Relaxed structures: Pb3SnS4

In Pb3SnS4, one S atom in 12 (next to 3 Pb and 2 Sn) was replaced by As or Br. All runs used one cell of 24 atoms, in which the atoms and the lattice relaxed.

As substituting for S (next to 3 Pb and 2 Sn) in Pb3SnS4 (Amm2), 1 in 12, spin-polarized, relaxed in r2SCAN+rVV10 (VASP):
24
Lattice="8.5894 0 -0.0964 0.0676 6.1109 -5.8578 -0.0676 6.1109 5.8578" pbc="T T T"
Pb 6.4 6.111 -4.483
Pb 2.133 6.111 -4.36
S 6.524 2.013 -1.763
S 6.557 6.111 -1.76
S 6.524 10.209 -1.763
S 2.408 2.056 -1.688
S 2.408 10.166 -1.688
Sn 4.184 4.054 -1.623
Pb 8.494 4.068 -1.634
Sn 4.184 8.168 -1.623
Pb 8.494 8.153 -1.634
As 2.328 6.111 -1.5
Pb 2.065 4.1 1.412
Pb 6.302 4.087 1.351
Pb 2.065 8.122 1.412
Pb 6.302 8.134 1.351
S 0.025 2.052 1.64
S 0.025 10.169 1.64
S 4.346 2.052 1.718
S 0.057 6.111 1.704
S 4.346 10.169 1.718
S 4.307 6.111 1.797
Sn 4.176 6.111 4.342
Pb 8.423 6.111 4.276

As substituting for S (next to 3 Pb and 2 Sn) in Pb3SnS4 (Amm2), 1 in 12, spin-polarized, relaxed in rev-vdW-DF2 (VASP):
24
Lattice="8.5395 0 -0.0757 0.0531 6.1475 -5.8568 -0.0531 6.1475 5.8568" pbc="T T T"
Pb 6.386 6.148 -4.471
Pb 2.139 6.148 -4.324
S 6.437 2.016 -1.712
S 2.323 2.067 -1.656
S 6.454 6.148 -1.718
S 2.323 10.228 -1.656
S 6.437 10.279 -1.712
Sn 4.219 4.071 -1.613
Pb 8.483 4.1 -1.63
Sn 4.219 8.224 -1.613
Pb 8.483 8.195 -1.63
As 2.285 6.148 -1.424
Pb 2.094 4.127 1.416
Pb 6.316 4.114 1.375
Pb 2.094 8.169 1.416
Pb 6.316 8.181 1.375
S -0.008 2.064 1.596
S -0.008 10.231 1.596
S 4.29 2.066 1.689
S 0.015 6.148 1.671
S 4.29 10.229 1.689
S 4.257 6.148 1.779
Pb 8.453 6.148 4.292
Sn 4.177 6.148 4.356

Br substituting for S (next to 3 Pb and 2 Sn) in Pb3SnS4 (Amm2), 1 in 12, relaxed in r2SCAN+rVV10 (VASP):
24
Lattice="8.439 0 0.0058 -0.0039 6.1856 -5.9609 0.0039 6.1856 5.9609" pbc="T T T"
Pb 2.12 6.186 -4.599
Pb 6.303 6.186 -4.496
S 2.172 2.01 -1.733
S 6.271 2.074 -1.739
S 6.302 6.186 -1.742
S 6.271 10.297 -1.739
S 2.172 10.361 -1.733
Br 2.123 6.186 -1.578
Sn 4.387 3.964 -1.523
Pb 8.303 4.031 -1.519
Pb 8.303 8.341 -1.519
Sn 4.387 8.408 -1.523
Pb 2.128 4.09 1.466
Pb 6.307 4.158 1.463
Pb 6.307 8.213 1.463
Pb 2.128 8.281 1.466
S 0.025 2.05 1.737
S 8.426 6.186 1.724
S 0.025 10.321 1.737
S 4.215 2.055 1.892
S 4.231 6.186 1.86
S 4.215 10.316 1.892
Pb 0.067 6.186 4.404
Sn 4.08 6.186 4.41

Br substituting for S (next to 3 Pb and 2 Sn) in Pb3SnS4 (Amm2), 1 in 12, relaxed in rev-vdW-DF2 (VASP):
24
Lattice="8.4915 0 0.0056 -0.0038 6.196 -5.9492 0.0038 6.196 5.9492" pbc="T T T"
Pb 2.139 6.196 -4.606
Pb 6.347 6.196 -4.484
S 2.177 2.032 -1.689
S 6.312 2.057 -1.706
S 6.337 6.196 -1.712
S 6.312 10.335 -1.706
S 2.177 10.36 -1.689
Br 2.139 6.196 -1.557
Sn 4.403 3.984 -1.516
Pb 8.362 4.029 -1.518
Sn 4.403 8.408 -1.516
Pb 8.362 8.363 -1.518
Pb 2.139 4.096 1.476
Pb 6.347 4.163 1.461
Pb 6.347 8.229 1.461
Pb 2.139 8.296 1.476
S 0.019 2.055 1.705
S 8.483 6.196 1.689
S 0.019 10.337 1.705
S 4.242 2.06 1.848
S 4.251 6.196 1.82
S 4.242 10.332 1.848
Pb 0.063 6.196 4.392
Sn 4.142 6.196 4.402
